Relaxed structures: Li2Fe3TeO8

Biaxial strain was applied to Li2Fe3TeO8 in the (0001) plane. Positive strain is tensile. Indices refer to the conventional cell of the ordered crystal (P63mc). The atoms and the rest of the lattice relaxed, so that the only stress is the imposed one.

Li2Fe3TeO8 (P63mc), +3% biaxial strain in the (0001) plane, spin-polarized, relaxed in PBE (VASP):
{"group": "P6_3mc", "cell": {"a": 6.134, "c": 9.688}, "sites": [["Fe", "6c", 0.1715, 0.3431, 0.2133], ["Li", "2a", 0, 0, 0.4869], ["Li", "2b", "1/3", "2/3", 0.9075], ["O", "2a", 0, 0, 0.296], ["O", "2b", "1/3", "2/3", 0.1084], ["O", "6c", 0.0425, 0.5213, 0.3504], ["O", "6c", 0.1707, 0.3413, 0.5922], ["Te", "2b", "1/3", "2/3", 0.487]]}

Li2Fe3TeO8 (P63mc), +4.5% biaxial strain in the (0001) plane, spin-polarized, relaxed in PBE (VASP):
{"group": "P6_3mc", "cell": {"a": 6.223, "c": 9.583}, "sites": [["Fe", "6c", 0.1721, 0.3443, 0.2132], ["Li", "2a", 0, 0, 0.487], ["Li", "2b", "1/3", "2/3", 0.9058], ["O", "2a", 0, 0, 0.2931], ["O", "2b", "1/3", "2/3", 0.1079], ["O", "6c", 0.0461, 0.5231, 0.3507], ["O", "6c", 0.1723, 0.3447, 0.5933], ["Te", "2b", "1/3", "2/3", 0.4884]]}

Li2Fe3TeO8 (P63mc), +4.5% biaxial strain in the (0001) plane, other dimensions held, spin-polarized, relaxed in PBE (VASP):
{"group": "P6_3mc", "cell": {"a": 6.223, "c": 9.883}, "sites": [["Fe", "6c", 0.1724, 0.3449, 0.2146], ["Li", "2a", 0, 0, 0.4846], ["Li", "2b", "1/3", "2/3", 0.9109], ["O", "2a", 0, 0, 0.2914], ["O", "2b", "1/3", "2/3", 0.1119], ["O", "6c", 0.0465, 0.5233, 0.3502], ["O", "6c", 0.1723, 0.3446, 0.591], ["Te", "2b", "1/3", "2/3", 0.4873]]}
